CaRhAsF (P4/nmm)

The starting structure is a calculated one from the Alexandria database (agm005203210).

We optimised the atoms and lattice with plane-wave r2SCAN in our DFT code, keeping the symmetry. We then ran the hybrid HSE06 (our DFT code) on the result. For comparison we relaxed it with PBEsol (our DFT code) and the machine-learned potential PET-MAD-S 1.6.

Computing times, on virtual CPUs of a shared AMD EPYC server
Method | k-points | One run
r2SCAN (our DFT code) | 10×10×5 | 52 s on 1 CPU
r2SCAN (VASP) | 10×10×5 | not given
PBEsol (our DFT code) | 10×10×5 | 33 s on 1 CPU
r2SCAN+D3(BJ) (our DFT code) | 10×10×5 | 36 s on 1 CPU
HSE06 (our DFT code) | 10×10×5 | 63 s on 8 CPUs
HISS (our DFT code) | 10×10×5 | 70 s on 8 CPUs
PET-MAD-S 1.6 | n/a | under 1 s on 1 CPU
PBEsol+DMFT (w2dynamics) | 8×8×4 | not given
One run is the wall time to compute the 8-atom cell from scratch, at fixed geometry with those k-points, plus any analysis of its bands, orbitals and charges, which differs between methods. DMFT's k-points and times are for primitive cells, which can have fewer atoms, and one run covers its bands and all the iterations of its loop.

HSE06 tends to make a metal's bands too wide and its moments too large, so a GGA is often nearer to measurement. The density of states is a broadened average over interpolated bands, and can be 20% or more from the value at the Fermi level itself.

The crystal is tetragonal, P4/nmm (No. 129, origin choice 1), with a = 4.023 Å, c = 8.190 Å. Its sites are F 2b (0, 0, 1/2); Ca 2c (1/2, 0, 0.348); As 2c (0, 1/2, 0.168); Rh 2a (0, 0, 0).

Property | r2SCAN | HSE06 | PBEsol | PET-MAD-S 1.6
Formation energy (eV/atom) | −2.144 | n/a | −1.970 | −2.158
Volume per atom (Å³) | 16.56 | n/a | 16.19 | 16.53
Bulk modulus (GPa) | n/a | n/a | 87 | 79
Density of states at E_F (states/eV per atom) | 0.47 | 0.34 | 0.48 | n/a
Shear modulus (GPa) | n/a | n/a | 44 | 42
Debye temperature from elasticity (K) | n/a | n/a | 351 | 345
Highest phonon at Γ (cm⁻¹) | n/a | n/a | 299 | 307

It has no band gap in r2SCAN. It has none in HSE06 or HISS either. Dynamical mean-field theory (PBEsol+DMFT in w2dynamics; U = 4.5 eV and J = 0.67 eV on Rh d; a static U of 2 eV on As p and 12 eV on F p) describes the paramagnet at 600 K. Such results depend on U and J, and some true Mott insulators stay metals. The paramagnet is a Fermi liquid. It has a mass enhancement of 1.1 and no large unscreened d moment.

At 0 K, PBEsol finds no imaginary vibration at the zone centre.